Relaxed structures: InGa5N6

The amount of C in InGa5N6 was varied, by putting it in place of one N atom (site 6 of 6) in cells of 24 and 12 atoms. In each cell the atoms and the lattice relaxed.

InGa5N6 (Pm), relaxed in PBE (VASP):
{"group": "Pm", "cell": {"a": 5.682, "b": 3.271, "c": 8.034, "beta": 90.06}, "sites": [["Ga", "1a", 0.6707, 0, 0.6663], ["Ga", "1a", 0.9967, 0, 0.9996], ["Ga", "1b", 0.1624, 0.5, 0.6744], ["Ga", "1b", 0.5037, 0.5, 0.9905], ["Ga", "1b", 0.8342, 0.5, 0.3357], ["In", "1a", 0.3339, 0, 0.3317], ["N", "1a", 0.3346, 0, 0.0632], ["N", "1a", 0.6865, 0, 0.4216], ["N", "1a", 0.997, 0, 0.7552], ["N", "1b", 0.1457, 0.5, 0.4323], ["N", "1b", 0.502, 0.5, 0.7441], ["N", "1b", 0.8326, 0.5, 0.0855]]}

C substituting for N (site 6 of 6) in InGa5N6 (Pm), 8.33% C, spin-polarized, relaxed in PBE (VASP):
24
Lattice="0 -6.5473 0 5.697 -3.2736 -0.0097 -0.0137 3.2736 8.0775" pbc="T T T"
N 1.897 -6.537 0.536
N 1.897 -3.284 0.536
N 4.75 -8.184 0.686
N 4.744 -4.91 0.679
Ga 4.748 -8.184 2.675
In 1.897 -6.543 2.686
Ga 4.75 -4.91 2.695
In 1.897 -3.278 2.686
N 3.915 -6.557 3.384
N 3.915 -3.264 3.384
N 0.806 -4.91 3.489
N 0.825 -1.637 3.498
Ga 3.813 -6.541 5.361
Ga 3.813 -3.28 5.361
Ga 0.917 -1.637 5.448
Ga 0.922 1.637 5.439
C 2.849 -4.91 6.016
N 2.852 -1.637 6.008
N 5.67 -6.548 6.091
N 5.67 -3.273 6.091
Ga 2.852 -4.91 7.993
Ga 2.852 -1.637 8.001
Ga 5.666 -3.276 8.064
Ga 5.666 0.002 8.064

C substituting for N (site 6 of 6) in InGa5N6 (Pm), 16.7% C, relaxed in PBE (VASP):
12
Lattice="0 -3.2466 0 -5.7624 0 0.032 0.0453 0 -8.1172" pbc="T T T"
N -3.814 0 -7.529
N -0.919 -1.623 -7.419
Ga -0.912 -1.623 -5.425
In -3.808 0 -5.374
N -1.767 0 -4.721
N -4.92 -1.623 -4.58
Ga -1.828 0 -2.75
Ga -4.813 -1.623 -2.621
C -2.886 -1.623 -2.037
N -0.008 0 -1.987
Ga -2.871 -1.623 -0.039
Ga -0.018 0 -0.004
